Computed properties of Sc4Sb2PS (P4/mmm)

This crystal was modelled from Sc4As3Se (Pm-3m) by replacing 33.3% of the As by P in an ordered pattern, then replacing As by Sb, then replacing Se by S.

Our DFT code relaxed the cell in r2SCAN, with our DFT code's soft PAW datasets, plane waves to 500 eV, Gaussian smearing of 0.1 eV. A copy was also relaxed with the hybrid HSE06 (our DFT code) and PBEsol (our DFT code).

Computing times, on virtual CPUs of a shared Intel Xeon server
Method | k-points | One run
r2SCAN (our DFT code) | 7×7×7 | 53 s on 1 CPU
r2SCAN (VASP) | 7×7×7 | not given
PBEsol (our DFT code) | 7×7×7 | 54 s on 1 CPU
r2SCAN+SOC (our DFT code) | 7×7×7 | 88 s on 2 CPUs
mBEEF (VASP) | 7×7×7 | not given
HSE06 (our DFT code) | 6×6×6 | 69 s on 6 CPUs
One run is the wall time to compute the 8-atom cell from scratch, at fixed geometry with those k-points, plus any analysis of its bands, orbitals and charges, which differs between methods.

The formation energy's elemental references include orthorhombic P and the S8 molecule. HSE06 tends to make a metal's bands too wide and its moments too large, so a GGA is often nearer to measurement. The density of states is a broadened average over interpolated bands, and can be 20% or more from the value at the Fermi level itself.

The crystal is tetragonal (P4/mmm). Its primitive cell in JSON:
{"lattice_angstrom": [[5.6134, 0.0, 0.0], [0.0, 5.6057, 0.0], [0.0, 0.0, 5.6057]], "species": ["Sc", "Sc", "Sc", "Sc", "P", "Sb", "Sb", "S"], "fractional": [[0.0, 0.0, 0.0], [0.0, 0.5, 0.5], [0.5, 0.0, 0.5], [0.5, 0.5, 0.0], [0.5, 0.0, 0.0], [0.0, 0.5, 0.0], [0.0, 0.0, 0.5], [0.5, 0.5, 0.5]]}

Formation energy (eV/atom): r2SCAN gives −1.426, HSE06 gives −1.396, PBEsol gives −1.277
Volume per atom (Å³): r2SCAN gives 22.05, HSE06 gives 21.86, PBEsol gives 21.22
Bulk modulus (GPa): HSE06 gives 85, PBEsol gives 85
Density of states at E_F (states/eV per atom): r2SCAN gives 0.27, HSE06 gives 0.23, PBEsol gives 0.28

It has no band gap in r2SCAN, and the states at the Fermi level are mainly Sc d. It has none in HSE06 either.

At 0 K, PBEsol finds no imaginary vibration at the zone centre.